Relaxed structures: WMoGeSi3

One point defect at a time was put into WMoGeSi3: Si vacancy (next to 2 Ge, 2 Mo, 3 Si and 3 W); Si-on-W antisite. The perfect cell has 24 atoms. Its lattice was held, and the atoms relaxed.

WMoGeSi3 (P21/m), relaxed in PBE (GPAW):
{"group": "P2_1/m", "cell": {"a": 4.605, "b": 4.602, "c": 7.975, "beta": 90.01}, "sites": [["Ge", "2e", 0.1252, 0.25, 0.7082], ["Mo", "2e", 0.1301, 0.25, 0.3745], ["Si", "2e", 0.1253, 0.25, 0.0464], ["Si", "2e", 0.3694, 0.75, 0.4613], ["Si", "2e", 0.3832, 0.75, 0.7945], ["W", "2e", 0.3736, 0.75, 0.122]]}

A neutral Si vacancy (next to 2 Ge, 2 Mo, 3 Si and 3 W) in WMoGeSi3 (P21/m), 24-atom cell, relaxed in PBE (GPAW):
23
Lattice="-4.6047 4.6024 -0.0179 -4.6047 -4.6024 -0.0179 4.5717 0 7.9928" pbc="T T T"
Si -4.013 -3.479 0.316
Si -4.013 1.178 0.316
W -2.893 -1.151 0.944
W -2.888 3.452 1.01
Si -1.766 1.149 1.648
Si -6.37 1.152 1.63
Ge -5.184 -1.151 2.281
Ge -0.615 -1.151 2.319
Mo -4.019 -3.452 2.949
Mo -4.019 1.15 2.949
Si -2.919 3.452 3.678
Si -2.951 -1.151 3.795
Si -1.722 -3.399 4.331
Si -1.722 1.097 4.331
Mo -0.695 3.452 4.948
Mo -0.557 -1.151 4.955
Ge -4.002 1.014 5.649
Ge 0.603 1.288 5.667
Si 1.683 -1.151 6.342
W 2.871 1.099 7.034
W -1.734 1.202 7.016
Si -0.719 -1.151 7.524
Si -0.537 3.452 7.544

A neutral Si-on-W antisite in WMoGeSi3 (P21/m), 24-atom cell, relaxed in PBE (GPAW):
24
Lattice="-4.6047 4.6024 -0.0179 -4.6047 -4.6024 -0.0179 4.5717 0 7.9928" pbc="T T T"
Si -4.059 -3.487 0.425
Si -4.059 1.186 0.425
Si -2.745 -1.151 0.526
W -7.485 -1.151 0.951
Si -6.416 1.134 1.681
Si -1.811 1.167 1.699
Ge -5.132 -1.151 2.304
Ge -0.654 -1.151 2.332
Mo 0.549 1.137 3.039
Mo -4.056 1.165 3.021
Si -2.893 3.452 3.61
Si -2.937 -1.151 3.694
Si -1.747 -3.459 4.313
Si -1.747 1.158 4.313
Mo -0.622 -1.151 5.007
Mo -0.617 3.452 5.011
Ge -4.053 1.14 5.67
Ge 0.552 1.162 5.688
Si 1.731 -1.151 6.154
Si -2.846 -1.151 6.324
W 2.847 1.107 7.082
W -1.758 1.194 7.064
Si -0.61 -1.151 7.617
Si -0.479 3.452 7.552
